Relaxed structures: PbSe

In PbSe, a fraction x of the Pb atoms was replaced by Mg. Every composition used one cell of 8 atoms with 4 of these sites, and the atoms and the lattice relaxed.

MgPb3Se4 (Pm-3m), unstable to distortion according to a learned potential, relaxed in LDA (GPAW):
{"group": "Pm-3m", "cell": {"a": 5.922}, "sites": [["Mg", "1a", 0, 0, 0], ["Pb", "3c", 0, 0.5, 0.5], ["Se", "1b", 0.5, 0.5, 0.5], ["Se", "3d", 0, 0, 0.5]]}

MgPbSe2 (P4/mmm), relaxed in PBEsol (VASP):
{"group": "P4/mmm", "cell": {"a": 4.137, "c": 5.844}, "sites": [["Mg", "1a", 0, 0, 0], ["Pb", "1d", 0.5, 0.5, 0.5], ["Se", "1b", 0, 0, 0.5], ["Se", "1c", 0.5, 0.5, 0]]}

MgPbSe2 (P4/mmm), relaxed in LDA (GPAW):
{"group": "P4/mmm", "cell": {"a": 4.094, "c": 5.784}, "sites": [["Mg", "1a", 0, 0, 0], ["Pb", "1d", 0.5, 0.5, 0.5], ["Se", "1b", 0, 0, 0.5], ["Se", "1c", 0.5, 0.5, 0]]}

Mg3PbSe4 (Pm-3m), relaxed in LDA (GPAW):
{"group": "Pm-3m", "cell": {"a": 5.618}, "sites": [["Mg", "3d", 0, 0, 0.5], ["Pb", "1b", 0.5, 0.5, 0.5], ["Se", "1a", 0, 0, 0], ["Se", "3c", 0, 0.5, 0.5]]}
